Li2AgVO3 (P42/mnm)

The starting structure is that of Li3CuO3 (P42/mnm), with Cu replaced by V, and the Li on one of its sites replaced by Ag.

VASP relaxed the atoms and the lattice in PBE+U, with PBE PAW potentials (Li_sv, O, V_pv, Ag), a 520 eV cutoff, Gaussian smearing of 0.05 eV, U = 3.25 eV on V d and 3×3×5 k-points along the computed cell's own vectors. r2SCAN was run once at that geometry, with no U, from the same starting spins. The spins are collinear and spin–orbit coupling is left out, so no moment has an orbital part. An atom's moment is the part within a sphere round it, so the atoms' moments needn't add up to the cell's. In a test, such moments on V to Ni lay typically 0.2 to 0.4 μB from measured ordered moments. In a test, a search of spin orders like the one below ended with antiparallel spins for three in four known antiferromagnets, and with parallel ones for seven in eight ferromagnets.

Computing times, on virtual CPUs of a shared server
Method | k-points | Work | Runs | Total CPU time
PBE+U (VASP) | 3×3×5 | 1 cell of 28 atoms, relaxed | 6 | 4.3 h
r2SCAN (VASP) | 3×3×5 | 1 cell of 28 atoms, fixed geometry | 1 | 51 min
A total includes any relaxation, mostly from another method's geometry, and further runs for band edges, spin states, other properties or references, whose cells and meshes can differ.

A machine-learned potential finds that the relaxed structure, once disturbed, distorts and gains about 11 meV per atom or more. The atoms moved far, or the cell changed much in shape, as it relaxed. So its bonds may not be those of the starting structure. In a metal, r2SCAN tends to overstate moments. The PBE+U formation energy is against the pure elements, each relaxed by the same method but with no U on V. It includes the fitted corrections of Wang et al. (2021) that the Materials Project uses: −0.687 eV for each O and −1.700 eV for each V. In a test on known compounds, such values lay typically 0.05 eV per atom from measured enthalpies, and over 0.18 in one case of ten. It doesn't show whether the crystal is stable against other compounds.

Net spin moment of the 28-atom cell: PBE+U gives 5.60 μB, r2SCAN gives 5.60 μB
Formation energy: PBE+U gives −1.713 eV/atom
Volume: PBE+U gives 11.64 Å³ per atom

In PBE+U the state given has parallel spins, and no gap or one of under 0.1 eV. Its spins started with sizes of 3 μB on V. The crystal was first relaxed from a start with parallel spins, and two other patterns of signs were then tried at that geometry. The first state is the one given. The nearest other had antiparallel spins that cancel, and lay 34 meV per atom of V above it. An order that wasn't tried may lie lower. The relaxation kept the symmetry of the atoms and their starting spins. Any distortions of under 0.02 Å were then averaged out.

The crystal is tetragonal, P42/mnm (No. 136), with a = 8.478 Å, c = 4.535 Å. These and the sites are of the conventional cell, and the computed one has 28 atoms.

Element | Site | Position | Spin moment in PBE+U (μB) | Spin moment in r2SCAN (μB)
Li | 8i | 0.1047, 0.6129, 0 | 0.00 | 0.00
O | 4g | 0.3917, 0.6083, 0 | −0.06 | −0.04
O | 8i | 0.1540, 0.3957, 0 | −0.05 | −0.04
V | 4f | 0.3712, 0.3712, 0 | 1.45 | 1.33
Ag | 4f | 0.1138, 0.1138, 0 | 0.00 | 0.02